Monoclinic Tl3Cu5O4 from first principles

Tl3Cu5O4 was derived from In3Cu5O4 (Cm; itself made from Cu2O by substitution) by replacing In by Tl.

Quantum ESPRESSO relaxed the cell in PBEsol, with GBRV 1.5 ultrasoft PBEsol pseudopotentials, cutoffs of 50 Ry for the orbitals and 400 Ry for the density, and Gaussian smearing of 0.1 eV. That geometry also served for rSCAN (VASP). A copy was also relaxed with the machine-learned potential MACE-MPA-0.

Computing times, on virtual CPUs of a shared server
Method | k-points | One run
PBEsol (Quantum ESPRESSO) | 7×7×3 | 5.4 min on 8 CPUs
rSCAN (VASP) | 7×7×3 | not given
MACE-MPA-0 | n/a | under 1 s on 1 CPU
One run is the wall time to compute the 12-atom cell from scratch, at fixed geometry with those k-points, plus any analysis of its bands, orbitals and charges, which differs between methods.

An atom moved by 1.1 Å as the cell relaxed, so its bonds may not be those that it was built with. The cell's proportions changed by 53% as it relaxed. A machine-learned potential finds that this structure, once disturbed, distorts and gains at least 10 meV per atom. Spin-orbit coupling is left out of the properties listed below, though the crystal holds Tl.

The crystal is monoclinic (Cm). Its primitive cell in fractional coordinates:
a, b, c = 4.587, 4.587, 10.512 Å; α, β, γ = 73.79°, 73.79°, 93.68°
O 0.5499 0.5499 0.7652
O 0.9629 0.9629 0.9255
O 0.4423 0.4423 0.2407
O 0.1844 0.1844 0.5684
Cu 0.7561 0.246 0.8421
Cu 0.246 0.7561 0.8421
Cu 0.8717 0.8717 0.672
Cu 0.3603 0.3603 0.6693
Cu 0.697 0.697 0.0821
Tl 0.6207 0.0996 0.4028
Tl 0.0996 0.6207 0.4028
Tl 0.2091 0.2091 0.0869

At 0 K, MACE-MPA-0 finds a vibration that is very soft or unstable.

Band gap (eV): PBEsol gives 0.28, rSCAN gives 0.39
Formation energy (eV/atom): PBEsol gives −0.409, MACE-MPA-0 gives −0.522
Volume per atom (Å³): PBEsol gives 16.79, MACE-MPA-0 gives 18.08